Computed properties of ZrWCP (R3m)

ZrWCP was modelled from ZrWCN (R3m; itself made from NbC by substitution) by replacing N by P.

How was it computed?
PBE: plane-wave DFT (Quantum ESPRESSO), gave the structure
PET-MAD-S 1.6: machine-learned potential, relaxed for itself
AM05: plane-wave DFT (VASP), relaxed for itself

Computing times, on virtual CPUs of a shared server
Method | k-points | One run
PBE (Quantum ESPRESSO) | 15×15×15 | 2.3 min on 8 CPUs
AM05 (VASP) | 15×15×15 | not given
r2SCAN (VASP) | 15×15×15 | not given
PET-MAD-S 1.6 | n/a | under 1 s on 1 CPU
One run is the wall time to compute the 4-atom cell from scratch, at fixed geometry with those k-points, plus any analysis of its bands, orbitals and charges, which differs between methods.

The density of states is a broadened average over interpolated bands, and can be 20% or more from the value at the Fermi level itself. The formation energy's elemental references include diamond-cubic C and orthorhombic P. The Fermi velocity is from interpolated bands, which at times puts it 10 to 20% too low.

Where are the atoms?
The crystal is trigonal (R3m). Its primitive cell in extended XYZ format, in Å:
4
Lattice="3.3094 0 0 -1.6547 -2.866 0 0 1.9107 -5.9974" pbc="T T T"
C 1.655 -0.955 -1.601
P 0 0 -4.355
Zr 0 0 -0.362
W 0 -1.911 -2.678

What does the calculation predict?
Property | PBE | PET-MAD-S 1.6 | AM05
Formation energy (eV/atom) | −0.533 | n/a | −0.547
Volume per atom (Å³) | 14.22 | 14.06 | 13.74
Bulk modulus (GPa) | n/a | 211 | n/a
Density of states at E_F (states/eV per atom) | 0.52 | n/a | 0.51
Mean Fermi velocity (10⁵ m/s) | 4.0 | n/a | 4.1

It has no band gap in PBE, and the states at the Fermi level are mainly W d and Zr d.

What is known of its stability?
At 0 K, PET-MAD-S 1.6 finds it unstable, with imaginary vibration in a supercell of 16 atoms (down to 84i cm⁻¹).